Crystal record: AlNbO4 (I41/a)

This crystal was modelled from LaNbO4 (C2/c) by replacing La by Al.

Method
VASP relaxed the cell in PBE, with PBE PAW potentials (O, Al, Nb_sv), a 520 eV cutoff, Gaussian smearing of 0.02 eV. That geometry also served for the hybrid HSE06@PBE (GPAW) and r2SCAN (Quantum ESPRESSO). A copy was also relaxed with the machine-learned potential SevenNet-l3i5.

Computing times, on virtual CPUs of a shared server
Method | k-points | One run
PBE (VASP) | 7×7×7 | not given
r2SCAN (Quantum ESPRESSO) | 7×7×7 | 11 min on 12 CPUs
HSE06@PBE (GPAW) | 4×4×4 | not given
SevenNet-l3i5 | n/a | 1.3 s on 1 CPU
One run is the wall time to compute the 12-atom cell from scratch, at fixed geometry with those k-points, plus any analysis of its bands, orbitals and charges, which differs between methods.

In r2SCAN, the conduction edge lies off the points of symmetry and was only roughly located, which at times puts the electron mass 10% or more off.

Structure
{"space_group": "I41/a (No. 88, origin choice 1)", "abc_angstrom": [4.786, 4.786, 10.342], "angles": [90, 90, 90], "sites": [["O", "16f", 0.225, 0.3075, 0.078], ["Nb", "4a", 0, 0, 0], ["Al", "4b", 0, 0, 0.5]]}

Nb has 8 O at 1.99 to 2.27 Å; Al has 4 O at 1.80 Å.

Stability
At 0 K, PBE finds no imaginary vibration at the zone centre.

Properties
Property | Method and value
Band gap (eV) | PBE gives 2.93, HSE06@PBE gives 5.00, r2SCAN gives 3.36
Formation energy (eV/atom) | PBE gives −2.772, SevenNet-l3i5 gives −2.659
Volume per atom (Å³) | PBE gives 9.87, SevenNet-l3i5 gives 10.02
Bulk modulus (GPa) | PBE gives 204, SevenNet-l3i5 gives 210
Harmonic-mean electron mass (m_e) | r2SCAN gives 1.906
Harmonic-mean hole mass (m_e) | PBE gives 1.05, r2SCAN gives 1.03
Shear modulus (GPa) | PBE gives 57, SevenNet-l3i5 gives 39

In PBE the gap is indirect; the valence edge is mainly O p; the conduction edge is mainly Nb d.

Experiment
A sample of this composition has been made, with a cell that fits C2/m (Powder Diffraction, 1991).